Relaxed structures from a DFT study of Bi on Ga's site in ZnInGaO4 (R3m)

They can include metastable forms and reference structures, such as a clean host or a free molecule. Learned potentials proposed many of the starting structures, and made any amorphous part.

A periodic cell (BiGa8In9O36Zn9, charge +2), relaxed in DD-RSH-CAM:
63
Lattice="-4.966 -8.6013 0 4.966 -8.6013 0 -1.6553 -4.7785 8.5883" pbc="T T T"
Zn -4.96 -8.607 -0.001
Zn -0.003 -5.735 0
O 1.655 -12.427 0.494
O 0 -15.29 0.58
O -1.66 -12.426 0.578
O -3.308 -9.561 0.577
O -0.002 -9.556 0.578
O 3.306 -9.561 0.58
O -1.652 -6.697 0.594
O 1.652 -6.691 0.57
O 0.006 -3.826 0.594
O 0.006 -17.208 2.516
Ga -0.057 -15.34 2.536
O 1.657 -14.429 2.499
O -1.661 -14.342 2.512
Ga -1.724 -12.453 2.534
Bi 1.656 -12.428 2.506
O -3.306 -11.467 2.532
O -0.078 -11.425 2.486
O 3.391 -11.426 2.496
Ga -3.306 -9.561 2.528
Ga -0.011 -9.486 2.534
Ga 3.323 -9.486 2.536
O -1.656 -8.608 2.531
O 1.657 -8.596 2.513
Ga -1.594 -6.741 2.545
Ga 1.655 -6.692 2.527
O 0.01 -5.742 2.518
Ga 0.074 -3.854 2.544
O -1.66 -18.183 4.468
O -3.311 -15.293 4.469
O 0.016 -15.278 4.468
O -4.99 -12.422 4.475
O -1.626 -12.418 4.469
O 1.652 -12.424 4.508
O -3.311 -9.559 4.467
O 0.007 -9.589 4.469
O -1.67 -6.674 4.476
In 0.002 -17.205 5.507
In -1.658 -14.331 5.515
In -3.305 -11.469 5.514
In -1.654 -8.608 5.514
In 1.648 -8.604 5.514
In 0.002 -5.737 5.536
In 1.654 -14.385 5.621
In -0.05 -11.441 5.645
In 3.35 -11.445 5.622
O -1.654 -16.249 6.554
O -3.311 -13.371 6.574
O 0.009 -13.378 6.588
O -4.943 -10.498 6.587
O -1.688 -10.495 6.605
O 1.657 -10.523 6.589
O -3.313 -7.674 6.587
O -0.009 -7.651 6.575
O -1.672 -4.77 6.594
Zn -1.77 -16.184 8.488
Zn -4.955 -10.634 8.518
Zn -3.203 -7.599 8.52
Zn -3.315 -13.382 8.558
Zn -0.005 -13.374 8.582
Zn 1.646 -10.516 8.583
Zn -0.003 -7.645 8.558

A periodic cell (BiGa8In9O36Zn9, charge +1, net moment 1 μB), relaxed in DD-RSH-CAM:
63
Lattice="-4.966 -8.6013 0 4.966 -8.6013 0 -1.6553 -4.7785 8.5883" pbc="T T T"
Zn -4.951 -8.601 0.01
O 1.662 -12.42 0.367
O -0.002 -15.285 0.566
O -1.662 -12.426 0.567
O -3.292 -9.56 0.581
O 0.005 -9.538 0.566
O 3.312 -9.546 0.565
O -1.632 -6.697 0.571
O 1.662 -6.686 0.572
O 0.025 -3.828 0.571
O 0.015 -17.201 2.502
Ga -0.034 -15.334 2.538
O 1.669 -14.512 2.491
O -1.649 -14.335 2.515
Ga -1.711 -12.436 2.532
Bi 1.663 -12.42 2.497
O -3.3 -11.461 2.539
O -0.149 -11.374 2.482
O 3.482 -11.377 2.489
Ga -3.298 -9.555 2.532
Ga -0.011 -9.49 2.532
Ga 3.34 -9.491 2.539
O -1.649 -8.6 2.539
O 1.666 -8.594 2.515
Ga -1.596 -6.735 2.54
Ga 1.665 -6.687 2.528
O 0.017 -5.735 2.51
Ga 0.078 -3.838 2.54
O -1.649 -18.163 4.482
O -3.304 -15.286 4.467
O 0.015 -15.282 4.482
O -4.972 -12.43 4.484
O -1.627 -12.423 4.481
O -3.307 -9.551 4.471
O 0.02 -9.569 4.481
O -1.645 -6.669 4.484
O 1.664 -12.419 4.599
In 0.007 -17.198 5.536
In -1.649 -14.328 5.52
In -3.297 -11.469 5.511
In -1.64 -8.599 5.511
In 1.659 -8.596 5.521
In 0.011 -5.731 5.541
In 1.666 -14.364 5.617
In -0.026 -11.444 5.634
In 3.348 -11.449 5.618
O -1.659 -16.235 6.559
O -3.303 -13.371 6.578
O 0.001 -13.38 6.603
O -4.936 -10.509 6.578
O -1.672 -10.493 6.595
O 1.664 -10.499 6.603
O -3.29 -7.659 6.577
O 0.005 -7.642 6.579
O -1.643 -4.776 6.614
Zn -1.742 -16.189 8.507
Zn -4.948 -10.61 8.527
Zn -3.209 -7.599 8.526
Zn -3.304 -13.376 8.555
Zn 0.003 -13.371 8.584
Zn -1.646 -10.51 8.58
Zn 1.656 -10.508 8.584
Zn 0.007 -7.641 8.555

A periodic cell (BiGa8In9O36Zn9), relaxed in DD-RSH-CAM:
63
Lattice="-4.966 -8.6013 0 4.966 -8.6013 0 -1.6553 -4.7785 8.5883" pbc="T T T"
Zn -4.95 -8.601 0.019
Zn 1.658 -8.597 -0.001
O 1.66 -12.419 0.24
O -0.007 -15.284 0.556
O -1.67 -12.431 0.557
O -3.287 -9.564 0.585
O 0.004 -9.53 0.559
O 3.309 -9.54 0.555
O -1.626 -6.697 0.553
O 1.664 -6.687 0.573
O 0.03 -3.835 0.551
O 0.017 -17.2 2.492
Ga -0.022 -15.337 2.543
O 1.671 -14.577 2.489
O -1.646 -14.334 2.517
Ga -1.712 -12.426 2.53
Bi 1.66 -12.408 2.485
O -3.303 -11.461 2.542
O -0.225 -11.332 2.484
O 3.553 -11.339 2.488
Ga -3.3 -9.555 2.538
Ga -0.022 -9.495 2.53
Ga 3.351 -9.498 2.543
O -1.652 -8.596 2.541
O 1.666 -8.598 2.516
Ga -1.606 -6.735 2.534
Ga 1.665 -6.688 2.528
O 0.016 -5.735 2.498
Ga 0.076 -3.831 2.533
O -1.647 -18.15 4.495
O -3.309 -15.284 4.462
O 0.006 -15.289 4.495
O -4.963 -12.447 4.487
O -1.637 -12.433 4.49
O 0.023 -9.557 4.489
O -3.31 -9.55 4.475
O -1.629 -6.669 4.486
O 1.666 -12.422 4.69
In -1.651 -14.33 5.525
In -3.299 -11.475 5.506
In -1.637 -8.596 5.506
In 1.66 -8.595 5.525
In 0.012 -5.732 5.548
In 0.005 -17.196 5.58
In 1.668 -14.349 5.614
In -0.012 -11.454 5.63
In 3.337 -11.46 5.614
O -1.679 -16.224 6.557
O -3.304 -13.375 6.584
O -0.022 -13.392 6.62
O -4.937 -10.531 6.562
O -1.666 -10.498 6.587
O 1.662 -10.475 6.619
O -3.272 -7.647 6.563
O 0.007 -7.64 6.582
O -1.618 -4.791 6.635
Zn -1.718 -16.204 8.518
Zn -4.952 -10.579 8.528
Zn -3.235 -7.611 8.529
Zn -3.307 -19.108 8.587
Zn -3.305 -13.376 8.556
Zn -1.645 -10.512 8.572
Zn 0.007 -7.642 8.555
